Relaxed structures: LuNbO4

In LuNbO4, one Nb atom in 4 was replaced by Ag or Bi. All runs used one cell of 24 atoms, in which the atoms and the lattice relaxed.

LuNbO4 (C2/c), relaxed in N12 (VASP):
{"group": "C2/c", "cell": {"a": 7.011, "b": 10.786, "c": 5.033, "beta": 132.48}, "sites": [["Lu", "4e", 0, 0.1277, 0.75], ["Nb", "4e", 0, 0.3888, 0.25], ["O", "8f", 0.1648, 0.2884, 0.1628], ["O", "8f", 0.2495, 0.0326, 0.2979]]}

Ag substituting for Nb in LuNbO4 (C2/c), 1 in 4, relaxed in HSE06 (our DFT code):
24
Lattice="0.1516 -5.3931 3.856 0.1516 5.3931 3.856 -6.8391 0 -0.0976" pbc="T T T"
O -2.524 -0.352 0.802
Ag -4.237 0.885 0.903
O -5.949 -0.352 1.004
O -4.497 -2.216 2.439
O -1.048 3.137 2.491
O -4.119 0.401 2.828
Lu -5.831 3.967 2.776
Lu -2.491 -1.426 2.886
Nb -5.876 -1.092 2.856
O -0.793 0.342 3.009
O -3.824 3.177 3.223
O -0.434 -2.256 3.269
O -6.145 2.284 4.38
O -2.704 -3.15 4.483
O -5.728 -0.359 4.628
Lu -0.665 -3.998 4.808
Nb -0.665 1.097 4.808
Lu -4.085 1.482 4.759
O -2.442 -0.359 4.89
O -5.465 -3.15 5.035
O -2.025 2.284 5.138
O -0.537 0.342 6.607
Nb -2.294 -1.092 6.662
O -4.051 0.401 6.69

Ag substituting for Nb in LuNbO4 (C2/c), 1 in 4, relaxed in PBEsol (our DFT code):
24
Lattice="0.1383 -5.3487 3.8444 0.1383 5.3487 3.8444 -6.817 0 -0.0745" pbc="T T T"
O -2.515 -0.344 0.816
Ag -4.226 0.902 0.915
O -5.937 -0.344 1.013
O -4.481 -2.232 2.442
O -1.039 3.086 2.49
Lu -5.818 3.927 2.784
Lu -2.496 -1.421 2.89
Nb -5.863 -1.094 2.871
O -4.123 0.374 2.858
O -0.805 0.329 2.991
O -3.832 3.117 3.231
O -0.458 -2.262 3.258
O -6.13 2.292 4.389
O -2.682 -3.074 4.481
O -5.724 -0.339 4.647
Lu -0.679 -3.959 4.796
Nb -0.679 1.09 4.796
Lu -4.088 1.462 4.759
O -2.451 -0.339 4.87
O -5.493 -3.074 5.037
O -2.045 2.292 5.129
Nb -2.312 -1.094 6.647
O -0.554 0.329 6.601
O -4.053 0.374 6.66

Ag substituting for Nb in LuNbO4 (C2/c), 1 in 4, relaxed in r2SCAN (our DFT code):
24
Lattice="0.1405 -5.3757 3.8512 0.1405 5.3757 3.8512 -6.8546 0 -0.0772" pbc="T T T"
O -2.522 -0.348 0.812
Ag -4.249 0.905 0.915
O -5.976 -0.348 1.018
O -4.502 -2.232 2.449
O -1.045 3.109 2.498
Lu -5.852 3.955 2.789
Lu -2.505 -1.42 2.891
Nb -5.894 -1.107 2.871
O -4.128 0.382 2.858
O -0.814 0.339 3.003
O -3.856 3.144 3.232
O -0.458 -2.267 3.259
O -6.16 2.296 4.398
O -2.699 -3.102 4.485
O -5.751 -0.352 4.645
Lu -0.681 -3.983 4.804
Nb -0.681 1.106 4.804
Lu -4.108 1.468 4.766
O -2.465 -0.352 4.887
O -5.518 -3.102 5.047
O -2.057 2.296 5.133
O -0.548 0.339 6.606
Nb -2.323 -1.107 6.66
O -4.089 0.382 6.674

Ag substituting for Nb in LuNbO4 (C2/c), 1 in 4, relaxed in N12 (VASP):
24
Lattice="0.1445 -5.3591 3.8303 0.1445 5.3591 3.8303 -6.8395 0 -0.0842" pbc="T T T"
O -2.508 -0.346 0.793
Ag -4.239 0.904 0.905
O -5.969 -0.346 1.017
O -4.498 -2.219 2.429
O -1.048 3.109 2.481
O -4.117 0.363 2.845
Lu -5.835 3.946 2.77
Lu -2.497 -1.413 2.871
Nb -5.877 -1.104 2.853
O -0.813 0.338 2.995
O -0.446 -2.25 3.243
O -3.835 3.14 3.211
O -6.148 2.279 4.362
O -2.681 -3.088 4.45
O -5.736 -0.352 4.606
Lu -4.094 1.472 4.735
Lu -0.674 -3.973 4.777
Nb -0.674 1.103 4.777
O -2.452 -0.352 4.864
O -5.507 -3.088 5.02
O -2.04 2.279 5.108
Nb -2.311 -1.104 6.617
O -0.535 0.338 6.56
O -4.072 0.363 6.625

Ag substituting for Nb in LuNbO4 (C2/c), 1 in 4, relaxed in r2SCAN+D3(BJ)-ATM (our DFT code):
24
Lattice="0.139 -5.3597 3.8452 0.139 5.3597 3.8452 -6.8429 0 -0.0747" pbc="T T T"
O -2.519 -0.347 0.812
Ag -4.242 0.904 0.915
O -5.965 -0.347 1.017
O -4.493 -2.23 2.447
O -1.043 3.095 2.496
Lu -5.844 3.945 2.787
Lu -2.502 -1.415 2.888
Nb -5.884 -1.107 2.869
O -4.121 0.38 2.855
O -0.813 0.337 2.996
O -3.852 3.13 3.227
O -0.459 -2.265 3.253
O -6.15 2.295 4.395
O -2.697 -3.088 4.482
O -5.744 -0.349 4.641
Lu -0.682 -3.972 4.797
Nb -0.682 1.104 4.797
Lu -4.103 1.462 4.76
O -2.462 -0.349 4.879
O -5.51 -3.088 5.038
O -2.056 2.295 5.124
O -0.55 0.337 6.598
Nb -2.322 -1.107 6.65
O -4.085 0.38 6.665

Bi substituting for Nb in LuNbO4 (C2/c), 1 in 4, relaxed in HSE06 (our DFT code):
24
Lattice="0.1056 -5.4498 3.7595 0.1056 5.4498 3.7595 -7.0864 0 -0.0057" pbc="T T T"
O -2.504 -0.366 0.735
Bi -4.403 1.186 0.936
O -6.301 -0.366 1.138
O -4.656 -2.306 2.515
O -1.112 3.155 2.518
O -4.19 0.321 2.733
Lu -2.561 -1.404 2.814
Lu -6.139 4.045 2.818
Nb -6.119 -1.222 2.851
O -0.968 0.36 2.995
O -0.501 -2.295 3.12
O -4.044 3.144 3.117
O -2.73 -3.074 4.373
O -6.384 2.29 4.374
O -5.936 -0.353 4.521
Lu -0.754 -4.06 4.699
Nb -0.754 1.195 4.699
Lu -4.297 1.427 4.696
O -2.658 -0.353 4.87
O -5.864 -3.074 5.019
O -2.21 2.29 5.018
O -0.539 0.36 6.402
Nb -2.475 -1.222 6.541
O -4.404 0.321 6.659

Bi substituting for Nb in LuNbO4 (C2/c), 1 in 4, relaxed in PBEsol (our DFT code):
24
Lattice="0.1015 -5.404 3.7495 0.1015 5.404 3.7495 -7.0566 0 0.0013" pbc="T T T"
O -2.504 -0.354 0.745
Bi -4.385 1.171 0.938
O -6.266 -0.354 1.132
O -4.621 -2.309 2.518
O -1.089 3.102 2.524
Lu -2.555 -1.392 2.803
O -4.189 0.293 2.768
Lu -6.114 4.012 2.823
Nb -6.096 -1.22 2.863
O -0.956 0.345 2.969
O -0.523 -2.302 3.101
O -4.047 3.095 3.107
O -2.704 -3.002 4.399
O -6.347 2.293 4.375
O -5.938 -0.333 4.538
Lu -0.755 -4.025 4.687
Nb -0.755 1.184 4.687
Lu -4.284 1.42 4.688
O -2.629 -0.333 4.838
O -5.863 -3.002 4.977
O -2.22 2.293 5.001
O -0.554 0.345 6.405
Nb -2.471 -1.22 6.512
O -4.378 0.293 6.607

Bi substituting for Nb in LuNbO4 (C2/c), 1 in 4, relaxed in r2SCAN (our DFT code):
24
Lattice="0.0973 -5.4347 3.7482 0.0973 5.4347 3.7482 -7.1109 0 0.0107" pbc="T T T"
O -2.511 -0.363 0.738
Bi -4.42 1.194 0.944
O -6.329 -0.363 1.15
O -4.656 -2.318 2.525
O -1.102 3.131 2.524
Lu -2.576 -1.394 2.809
O -4.202 0.308 2.751
Lu -6.167 4.04 2.827
Nb -6.143 -1.243 2.862
O -0.989 0.361 2.984
O -0.53 -2.304 3.101
O -4.087 3.117 3.111
O -2.733 -3.041 4.391
O -6.398 2.302 4.384
O -5.966 -0.347 4.525
Lu -0.767 -4.053 4.687
Nb -0.767 1.214 4.687
Lu -4.323 1.419 4.692
O -2.679 -0.347 4.858
O -5.912 -3.041 4.993
O -2.247 2.302 5
O -0.545 0.361 6.389
Nb -2.503 -1.243 6.522
O -4.444 0.308 6.633

Bi substituting for Nb in LuNbO4 (C2/c), 1 in 4, relaxed in N12 (VASP):
24
Lattice="0.0925 -5.4068 3.7138 0.0925 5.4068 3.7138 -7.1086 0 0.0197" pbc="T T T"
O -2.498 -0.364 0.711
Bi -4.42 1.209 0.941
O -6.341 -0.364 1.17
O -4.656 -2.314 2.515
O -1.108 3.121 2.504
O -4.191 0.295 2.726
Lu -2.574 -1.382 2.782
Nb -6.137 -1.255 2.849
Lu -6.173 4.025 2.813
O -1.014 0.367 2.973
O -0.531 -2.286 3.072
O -4.091 3.093 3.08
O -6.403 2.288 4.35
O -2.728 -3.017 4.36
O -5.957 -0.345 4.478
Lu -0.773 -4.038 4.645
Nb -0.773 1.224 4.645
Lu -4.327 1.408 4.655
O -2.697 -0.345 4.832
O -5.927 -3.017 4.949
O -2.251 2.288 4.96
O -0.532 0.367 6.317
Nb -2.517 -1.255 6.46
O -4.464 0.295 6.583

Bi substituting for Nb in LuNbO4 (C2/c), 1 in 4, relaxed in r2SCAN+D3(BJ)-ATM (our DFT code):
24
Lattice="0.0965 -5.4168 3.7407 0.0965 5.4168 3.7407 -7.0967 0 0.0117" pbc="T T T"
O -2.509 -0.358 0.738
Bi -4.411 1.19 0.943
O -6.314 -0.358 1.147
O -4.645 -2.315 2.524
O -1.097 3.114 2.523
O -4.197 0.304 2.748
Lu -2.572 -1.389 2.803
Lu -6.155 4.027 2.823
Nb -6.131 -1.241 2.859
O -0.984 0.356 2.976
O -0.532 -2.303 3.091
O -4.081 3.102 3.102
O -2.727 -3.024 4.39
O -6.384 2.3 4.379
O -5.96 -0.342 4.52
Lu -0.766 -4.039 4.677
Nb -0.766 1.211 4.677
Lu -4.315 1.414 4.683
O -2.67 -0.342 4.846
O -5.902 -3.024 4.977
O -2.246 2.3 4.987
O -0.549 0.356 6.379
Nb -2.498 -1.241 6.508
O -4.432 0.304 6.618
